Relaxed structures: Cr2SeTe

A uniaxial stress strained Cr2SeTe along [100]. Positive strain is tensile. Indices refer to the conventional cell of the ordered crystal (Amm2). The atoms and the rest of the lattice relaxed, so that the only stress is the imposed one.

Cr2SeTe (Pmn21), +0.8% uniaxial strain along [100], spin-polarized, relaxed in PBEsol (VASP):
{"group": "Pmn2_1", "cell": {"a": 3.874, "b": 6.097, "c": 6.548}, "sites": [["Cr", "2a", 0, 0.2255, 0.9994], ["Cr", "2a", 0, 0.7744, 0.9997], ["Se", "2a", 0, 0.0001, 0.3347], ["Te", "2a", 0, 0.5001, 0.6663]]}

Cr2SeTe (Pmn21), +1.6% uniaxial strain along [100], spin-polarized, relaxed in PBEsol (VASP):
{"group": "Pmn2_1", "cell": {"a": 3.865, "b": 6.145, "c": 6.516}, "sites": [["Cr", "2a", 0, 0.2255, 0.9993], ["Cr", "2a", 0, 0.7744, 0.9997], ["Se", "2a", 0, 0.0001, 0.335], ["Te", "2a", 0, 0.5001, 0.666]]}

Cr2SeTe (Pmn21), +2.4% uniaxial strain along [100], spin-polarized, relaxed in PBEsol (VASP):
{"group": "Pmn2_1", "cell": {"a": 3.856, "b": 6.193, "c": 6.486}, "sites": [["Cr", "2a", 0, 0.2255, 0.9993], ["Cr", "2a", 0, 0.7743, 0.9997], ["Se", "2a", 0, 0.0001, 0.3353], ["Te", "2a", 0, 0.5002, 0.6657]]}

Cr2SeTe (Pmn21), +2.4% uniaxial strain along [100], other dimensions held, spin-polarized, relaxed in PBEsol (VASP):
{"group": "Pmn2_1", "cell": {"a": 3.881, "b": 6.193, "c": 6.581}, "sites": [["Cr", "2a", 0, 0.2254, 0.999], ["Cr", "2a", 0, 0.7743, 0.9998], ["Se", "2a", 0, 0.0003, 0.3344], ["Te", "2a", 0, 0.5004, 0.6668]]}
